Computed properties of CaCu2SiSe3Te (Cm)

This crystal was derived from MgCu2SiSe3Te (Cm) by replacing Mg by Ca, then rearranging the Se and Te atoms into a pattern of space group Cm.

How was it computed?
We optimised the atoms and lattice with plane-wave PBEsol in Quantum ESPRESSO, keeping the symmetry. We then ran the hybrid HSE06 (VASP) and r2SCAN (GPAW) on the result.

Computing times, on virtual CPUs of a shared Intel Xeon server
Method | k-points | One run
PBEsol (Quantum ESPRESSO) | 4×4×3 | 4 min on 8 CPUs
r2SCAN (GPAW) | 4×4×3 | not given
rMS-RPBEl (VASP) | 4×4×3 | not given
B1WC (VASP) | 2×2×2 | not given
HSE06 (VASP) | 2×2×2 | not given
One run is the wall time to compute the 16-atom cell from scratch, at fixed geometry with those k-points, plus any analysis of its bands, orbitals and charges, which differs between methods.

Spin-orbit coupling is left out of the properties listed below, though the crystal holds Te.

Where are the atoms?
data_CaCu2SiSe3Te
_symmetry_space_group_name_H-M 'Cm'
_symmetry_Int_Tables_number 8
_cell_length_a 10.082
_cell_length_b 8.95
_cell_length_c 8.323
_cell_angle_alpha 90
_cell_angle_beta 92.09
_cell_angle_gamma 90
loop_
_atom_site_label
_atom_site_fract_x
_atom_site_fract_y
_atom_site_fract_z
Ca1 0.1837 0 0.6771
Ca2 0.6769 0 0.2351
Si1 0.2541 0 0.2535
Si2 0.7481 0 0.7399
Cu1 0.013 0.2566 0.0178
Cu2 0.492 0.2585 0.5166
Se1 0.4065 0 0.4657
Te1 0.8987 0 0.9836
Se2 0.1164 0.2922 0.7614
Se3 0.1168 0.2014 0.276
Te2 0.3781 0 0.9999
Se4 0.8734 0 0.5145

What does the calculation predict?
Property | Method and value
Band gap (eV) | PBEsol gives 1.02, HSE06 gives 2.21, r2SCAN gives 1.53
Formation energy (eV/atom) | PBEsol gives −0.579
Volume per atom (Å³) | PBEsol gives 23.45
Harmonic-mean electron mass (m_e) | PBEsol gives 0.163
Harmonic-mean hole mass (m_e) | PBEsol gives 0.50, r2SCAN gives 0.54

In PBEsol the gap is direct in this ordered cell; the valence edge is mainly Se p and Cu d.

What is known of its stability?
The machine-learned potential PET-MAD-S 1.6 relaxes the crystal into a higher symmetry, or very nearly so. In PBEsol another ordering, of space group Cm, lies 14 meV/atom lower.